Relaxed structures: KNbO3

Biaxial strain was applied to KNbO3 in the (001) plane. Positive strain is tensile. The atoms and the rest of the lattice relaxed, so that the only stress is the imposed one.

KNbO3 (P4mm), relaxed in LDA (VASP):
{"group": "P4mm", "cell": {"a": 3.947, "c": 3.993}, "sites": [["K", "1b", 0.5, 0.5, 0.4958], ["Nb", "1a", 0, 0, 0.0069], ["O", "1a", 0, 0, 0.4784], ["O", "2c", 0, 0.5, 0.9769]]}

KNbO3 (P4mm), relaxed in PBE (CP2K):
{"group": "P4mm", "cell": {"a": 4.003, "c": 4.266}, "sites": [["K", "1b", 0.5, 0.5, 0.5076], ["Nb", "1a", 0, 0, 0.0264], ["O", "1a", 0, 0, 0.4565], ["O", "2c", 0, 0.5, 0.9722]]}

KNbO3 (P4mm), +0.75% biaxial strain in the (001) plane, relaxed in LDA (VASP):
{"group": "P4mm", "cell": {"a": 3.977, "c": 3.97}, "sites": [["K", "1b", 0.5, 0.5, 0.4938], ["Nb", "1a", 0, 0, 0.0031], ["O", "1a", 0, 0, 0.4799], ["O", "2c", 0, 0.5, 0.979]]}

KNbO3 (P4mm), +0.75% biaxial strain in the (001) plane, relaxed in PBE (CP2K):
{"group": "P4mm", "cell": {"a": 4.033, "c": 4.2}, "sites": [["K", "1b", 0.5, 0.5, 0.5037], ["Nb", "1a", 0, 0, 0.0221], ["O", "1a", 0, 0, 0.461], ["O", "2c", 0, 0.5, 0.974]]}

KNbO3 (P4mm), +1.5% biaxial strain in the (001) plane, relaxed in LDA (VASP):
{"group": "P4mm", "cell": {"a": 4.006, "c": 3.951}, "sites": [["K", "1b", 0.5, 0.5, 0.4919], ["Nb", "1a", 0, 0, 0.9987], ["O", "1a", 0, 0, 0.4815], ["O", "2c", 0, 0.5, 0.9813]]}

KNbO3 (P4mm), +1.5% biaxial strain in the (001) plane, relaxed in PBE (CP2K):
{"group": "P4mm", "cell": {"a": 4.063, "c": 4.157}, "sites": [["K", "1b", 0.5, 0.5, 0.5012], ["Nb", "1a", 0, 0, 0.0188], ["O", "1a", 0, 0, 0.4638], ["O", "2c", 0, 0.5, 0.9755]]}

KNbO3 (P4mm), +2.25% biaxial strain in the (001) plane, relaxed in LDA (VASP) (doubtful):
{"group": "P4mm", "cell": {"a": 4.036, "c": 3.939}, "sites": [["K", "1b", 0.5, 0.5, 0.4911], ["Nb", "1a", 0, 0, 0.9962], ["O", "1a", 0, 0, 0.4821], ["O", "2c", 0, 0.5, 0.9827]]}

KNbO3 (P4mm), +2.25% biaxial strain in the (001) plane, relaxed in PBE (CP2K):
{"group": "P4mm", "cell": {"a": 4.093, "c": 4.13}, "sites": [["K", "1b", 0.5, 0.5, 0.4996], ["Nb", "1a", 0, 0, 0.0162], ["O", "1a", 0, 0, 0.4654], ["O", "2c", 0, 0.5, 0.9768]]}

KNbO3 (P4mm), +2.25% biaxial strain in the (001) plane, other dimensions held, relaxed in LDA (VASP):
{"group": "P4mm", "cell": {"a": 4.036, "c": 3.993}, "sites": [["K", "1b", 0.5, 0.5, 0.4947], ["Nb", "1a", 0, 0, 0.0038], ["O", "1a", 0, 0, 0.477], ["O", "2c", 0, 0.5, 0.9796]]}

KNbO3 (P4mm), +2.25% biaxial strain in the (001) plane, other dimensions held, relaxed in PBE (CP2K):
{"group": "P4mm", "cell": {"a": 4.093, "c": 4.266}, "sites": [["K", "1b", 0.5, 0.5, 0.5068], ["Nb", "1a", 0, 0, 0.0242], ["O", "1a", 0, 0, 0.4531], ["O", "2c", 0, 0.5, 0.9753]]}
